Orthorhombic Hf2Pt3Cu3 from first principles

Hf2Pt3Cu3 was built from Hf2Pt3Ni3 (Pmmm) by replacing Ni by Cu.

How was it computed?
r2SCAN: meta-GGA DFT (VASP), gave the structure
MACE-MPA-0: machine-learned potential, relaxed for itself

Computing times, on virtual CPUs of a shared Intel Xeon server
Method | k-points | One run
r2SCAN (VASP) | 11×11×5 | not given
r2SCAN (GPAW) | 11×11×5 | 7.8 min on 8 CPUs
MACE-MPA-0 | n/a | under 1 s on 1 CPU
One run is the wall time to compute the 8-atom cell from scratch, at fixed geometry with those k-points, plus any analysis of its bands, orbitals and charges, which differs between methods.

The density of states is a broadened average over interpolated bands, and can be 20% or more from the value at the Fermi level itself.

What does the calculation predict?
Property | r2SCAN | MACE-MPA-0
Formation energy (eV/atom) | −0.588 | −0.589
Volume per atom (Å³) | 15.23 | 15.34
Bulk modulus (GPa) | n/a | 182
Density of states at E_F (states/eV per atom) | 0.65 | n/a

It has no band gap in r2SCAN, and the states at the Fermi level are mainly Hf d, Cu d and Pt d.

What is known of its stability?
At 0 K, MACE-MPA-0 finds no imaginary vibration in a supercell of 32 atoms.

Where are the atoms?
Orthorhombic, Pmmm (No. 47), with a = 3.967 Å, b = 4.018 Å, c = 7.644 Å
Cu 1e (0, 1/2, 0), 2t (1/2, 1/2, 0.247)
Hf 2q (0, 0, 0.249)
Pt 1g (0, 1/2, 1/2), 1b (1/2, 0, 0), 1d (1/2, 0, 1/2)